Relaxed structures: Y

Films of Y with (11-20) faces were cut to different thicknesses. Each has the bulk's composition, and bare surfaces. The in-plane lattice was held at the bulk's, and all atoms relaxed.

The (11-20) surface of Y (P63/mmc), 3.6 Å film, relaxed in PBEsol (Quantum ESPRESSO):
4
Lattice="5.5929 0 0 0 6.2261 0 0 0 14.7966" pbc="T T F"
Y 4.195 1.38 6.473
Y 1.398 4.846 6.473
Y 1.398 1.733 8.324
Y 4.195 4.493 8.324
